MgHfRh4Zn2 (I4mm)

This crystal was derived from MgHfRh4Zn2 (P4/mmm) by rearranging the Mg and Zn atoms into a pattern of space group I4mm.

Structure relaxed by r2SCAN in the program VASP. Relaxed separately: PBEsol (VASP) and the machine-learned potential MACE-MPA-0.

Computing times, on virtual CPUs of a shared Intel Xeon server
Method | k-points | One run
r2SCAN (VASP) | 5×5×5 | not given
r2SCAN (GPAW) | 5×5×5 | 27 min on 8 CPUs
PBEsol (VASP) | 5×5×5 | not given
OFR2 (VASP) | 5×5×5 | not given
MACE-MPA-0 | n/a | under 1 s on 1 CPU
One run is the wall time to compute the 16-atom cell from scratch, at fixed geometry with those k-points, plus any analysis of its bands, orbitals and charges, which differs between methods.

The density of states is a broadened average over interpolated bands, and can be 20% or more from the value at the Fermi level itself.

data_MgHfRh4Zn2
_symmetry_space_group_name_H-M 'I4mm'
_symmetry_Int_Tables_number 107
_cell_length_a 6.165
_cell_length_b 6.165
_cell_length_c 12.211
_cell_angle_alpha 90
_cell_angle_beta 90
_cell_angle_gamma 90
loop_
_atom_site_label
_atom_site_fract_x
_atom_site_fract_y
_atom_site_fract_z
Mg1 0 0 0.0026
Zn1 0 0 0.4952
Mg2 0 0 0.2473
Zn2 0 0 0.7552
Zn3 0 0.5 0.0002
Rh1 0.2584 0.2584 0.1212
Rh2 0.2492 0.2492 0.3787
Hf1 0 0.5 0.2499

Property | r2SCAN | PBEsol | MACE-MPA-0
Formation energy (eV/atom) | −0.734 | −0.656 | −0.690
Volume per atom (Å³) | 14.50 | 14.31 | 14.91
Bulk modulus (GPa) | n/a | n/a | 166
Density of states within 0.4 eV of E_F (states/eV per atom) | 0.34 | 0.37 | n/a

It has no band gap in r2SCAN, and the states at the Fermi level are mainly Rh d.

At 0 K, MACE-MPA-0 finds no imaginary vibration in a supercell of 64 atoms.